Relaxed structures: Ni2Cu3

Biaxial strain was applied to Ni2Cu3 in the (001) plane. Positive strain is tensile. Indices refer to the conventional cell of the ordered crystal (C2/m). On the cubic axes of the simpler crystal in which Ni and Cu aren't told apart, (001) is of the type {210}. The atoms and the rest of the lattice relaxed, so that the only stress is the imposed one.

Ni2Cu3 (C2/m), relaxed in LDA (SIESTA):
{"group": "C2/m", "cell": {"a": 7.731, "b": 3.483, "c": 5.475, "beta": 134.63}, "sites": [["Cu", "2c", 0, 0, 0.5], ["Cu", "4i", 0.0984, 0.5, 0.2985], ["Ni", "4i", 0.1981, 0, 0.096]]}

Ni2Cu3 (C2/m), -1.5% biaxial strain in the (001) plane, relaxed in r2SCAN (VASP):
{"group": "C2/m", "cell": {"a": 7.732, "b": 3.489, "c": 5.524, "beta": 133.29}, "sites": [["Cu", "2c", 0, 0, 0.5], ["Cu", "4i", 0.0984, 0.5, 0.2984], ["Ni", "4i", 0.1979, 0, 0.0956]]}

Ni2Cu3 (C2/m), -1.5% biaxial strain in the (001) plane, relaxed in PBEsol (VASP):
{"group": "C2/m", "cell": {"a": 7.711, "b": 3.476, "c": 5.511, "beta": 133.37}, "sites": [["Cu", "2c", 0, 0, 0.5], ["Cu", "4i", 0.0984, 0.5, 0.2983], ["Ni", "4i", 0.198, 0, 0.0958]]}

Ni2Cu3 (C2/m), -1.5% biaxial strain in the (001) plane, relaxed in LDA (SIESTA):
{"group": "C2/m", "cell": {"a": 7.615, "b": 3.431, "c": 5.445, "beta": 133.27}, "sites": [["Cu", "2c", 0, 0, 0.5], ["Cu", "4i", 0.0985, 0.5, 0.2984], ["Ni", "4i", 0.1977, 0, 0.0953]]}

Ni2Cu3 (C2/m), -3% biaxial strain in the (001) plane, relaxed in r2SCAN (VASP):
{"group": "C2/m", "cell": {"a": 7.615, "b": 3.436, "c": 5.509, "beta": 132.02}, "sites": [["Cu", "2c", 0, 0, 0.5], ["Cu", "4i", 0.0985, 0.5, 0.2982], ["Ni", "4i", 0.1975, 0, 0.0949]]}

Ni2Cu3 (C2/m), -3% biaxial strain in the (001) plane, relaxed in PBEsol (VASP):
{"group": "C2/m", "cell": {"a": 7.594, "b": 3.423, "c": 5.497, "beta": 132.14}, "sites": [["Cu", "2c", 0, 0, 0.5], ["Cu", "4i", 0.0984, 0.5, 0.2982], ["Ni", "4i", 0.1976, 0, 0.0951]]}

Ni2Cu3 (C2/m), -3% biaxial strain in the (001) plane, relaxed in LDA (SIESTA):
{"group": "C2/m", "cell": {"a": 7.499, "b": 3.379, "c": 5.432, "beta": 132.05}, "sites": [["Cu", "2c", 0, 0, 0.5], ["Cu", "4i", 0.0984, 0.5, 0.2982], ["Ni", "4i", 0.1974, 0, 0.0948]]}

Ni2Cu3 (C2/m), -4.5% biaxial strain in the (001) plane, relaxed in r2SCAN (VASP):
{"group": "C2/m", "cell": {"a": 7.497, "b": 3.383, "c": 5.519, "beta": 130.9}, "sites": [["Cu", "2c", 0, 0, 0.5], ["Cu", "4i", 0.0985, 0.5, 0.298], ["Ni", "4i", 0.1971, 0, 0.094]]}

Ni2Cu3 (C2/m), -4.5% biaxial strain in the (001) plane, relaxed in PBEsol (VASP):
{"group": "C2/m", "cell": {"a": 7.477, "b": 3.37, "c": 5.509, "beta": 131.04}, "sites": [["Cu", "2c", 0, 0, 0.5], ["Cu", "4i", 0.0985, 0.5, 0.298], ["Ni", "4i", 0.1972, 0, 0.0943]]}

Ni2Cu3 (C2/m), -4.5% biaxial strain in the (001) plane, relaxed in LDA (SIESTA):
{"group": "C2/m", "cell": {"a": 7.383, "b": 3.326, "c": 5.447, "beta": 130.93}, "sites": [["Cu", "2c", 0, 0, 0.5], ["Cu", "4i", 0.0984, 0.5, 0.2979], ["Ni", "4i", 0.197, 0, 0.0939]]}

Ni2Cu3 (C2/m), -4.5% biaxial strain in the (001) plane, other dimensions held, relaxed in r2SCAN (VASP):
{"group": "C2/m", "cell": {"a": 7.496, "b": 3.383, "c": 5.435, "beta": 133.31}, "sites": [["Cu", "2c", 0, 0, 0.5], ["Cu", "4i", 0.0988, 0.5, 0.2988], ["Ni", "4i", 0.198, 0, 0.0962]]}

Ni2Cu3 (C2/m), -4.5% biaxial strain in the (001) plane, other dimensions held, relaxed in PBEsol (VASP):
{"group": "C2/m", "cell": {"a": 7.476, "b": 3.37, "c": 5.421, "beta": 133.37}, "sites": [["Cu", "2c", 0, 0, 0.5], ["Cu", "4i", 0.0988, 0.5, 0.2987], ["Ni", "4i", 0.1981, 0, 0.0963]]}

Ni2Cu3 (C2/m), -4.5% biaxial strain in the (001) plane, other dimensions held, relaxed in LDA (SIESTA):
{"group": "C2/m", "cell": {"a": 7.383, "b": 3.326, "c": 5.354, "beta": 133.3}, "sites": [["Cu", "2c", 0, 0, 0.5], ["Cu", "4i", 0.0988, 0.5, 0.2987], ["Ni", "4i", 0.1979, 0, 0.0959]]}
